Relaxed structures: Ga2Al4As2PSb3

One point defect at a time was put into Ga2Al4As2PSb3: Al-on-As antisite (site 2 of 2); Sb vacancy (site 3 of 3). The perfect cell has 48 atoms. Its lattice was held, and the atoms relaxed.

A neutral Al-on-As antisite (site 2 of 2) in Ga2Al4As2PSb3 (Pm), 48-atom cell, relaxed in PBEsol:
48
Lattice="-7.1799 8.3034 -0.0025 -7.1799 -8.3034 -0.0025 -7.1764 0 10.1789" pbc="T T T"
Ga -7.023 -4.144 0.003
Ga -7.023 4.144 0.003
Ga -10.869 -2.103 0.053
Ga -3.733 -2.057 0.112
Ga -14.006 0 0.087
Ga -10.869 2.103 0.053
Ga -3.733 2.057 0.112
As -7.191 -4.123 2.449
As -7.166 0 2.444
As -7.191 4.123 2.449
As -10.767 -2.09 2.519
Al -14.498 0 2.532
As -10.767 2.09 2.519
As -3.722 -2.121 2.574
As -3.722 2.121 2.574
Al -8.464 -6.147 3.146
Al -8.464 6.147 3.146
Al -8.347 -2.06 3.169
Al -11.96 0 3.155
Al -8.347 2.06 3.169
Al -12.049 -4.105 3.273
Al -4.837 0 3.299
Al -12.049 4.105 3.273
Sb -15.504 -2.111 5.826
Sb -8.306 -2.059 5.845
Sb -15.504 2.111 5.826
Sb -8.306 2.059 5.845
Sb -12.018 -4.121 5.922
Sb -12.008 0 5.885
Sb -12.018 4.121 5.922
Sb -4.838 0 5.954
Al -16.726 0 6.749
Al -9.574 -4.127 6.794
Al -9.562 0 6.849
Al -9.574 4.127 6.794
Al -13.126 -6.202 7.039
Al -13.157 -2.054 7.044
Al -13.157 2.054 7.044
Al -13.126 6.202 7.039
P -13.106 -6.185 9.408
Sb -16.726 -4.192 9.397
P -13.146 -2.062 9.426
Sb -16.74 0 9.367
P -13.146 2.062 9.426
Sb -16.726 4.192 9.397
P -13.106 6.185 9.408
Sb -9.476 0 9.507
Ga -14.221 0 10.173

A neutral Sb vacancy (site 3 of 3) in Ga2Al4As2PSb3 (Pm), 48-atom cell, relaxed in PBEsol:
47
Lattice="-7.1799 8.3034 -0.0025 -7.1799 -8.3034 -0.0025 -7.1764 0 10.1789" pbc="T T T"
Ga -7.072 -4.145 0.027
Ga -10.903 -2.122 0.022
Ga -3.723 -2.029 0.025
Ga -14.252 -0.007 0.025
Ga -7.054 0.033 0.013
Ga -10.929 2.076 0.029
Ga -7.054 4.119 0.013
Ga -3.682 2.076 0.07
As -7.165 -4.136 2.487
As -10.807 -2.115 2.519
As -3.627 -2.037 2.522
As -14.345 -0.016 2.485
As -7.213 0.044 2.495
As -10.85 2.076 2.522
As -7.213 4.108 2.495
As -3.631 2.076 2.551
Al -8.367 -6.228 3.204
Al -8.371 -2.067 3.221
Al -8.371 6.219 3.221
Al -12.032 -4.165 3.32
Al -11.987 -0.019 3.308
Al -4.853 0.014 3.323
Al -8.481 2.076 3.338
Al -11.987 4.17 3.308
Sb -15.502 -2.183 5.893
Sb -8.322 -1.969 5.896
Sb -15.495 2.076 5.874
Sb -12.209 -4.254 5.993
Sb -11.75 0.056 5.975
Sb -5.029 0.102 5.995
Sb -11.75 4.095 5.975
Al -9.14 0.547 6.581
Al -9.14 3.604 6.581
Al -9.682 -4.123 6.755
Al -16.862 -0.029 6.752
Al -13.08 -1.998 7.035
Al -13.096 2.076 7.01
Al -13.08 6.149 7.035
Al -13.677 -6.228 7.1
Sb -16.712 -4.195 9.234
Sb -9.532 0.043 9.236
P -13.162 -2.055 9.436
Sb -16.76 -0.009 9.377
P -13.131 2.076 9.421
Sb -16.76 4.16 9.377
P -13.162 6.207 9.436
P -13.209 -6.228 9.458
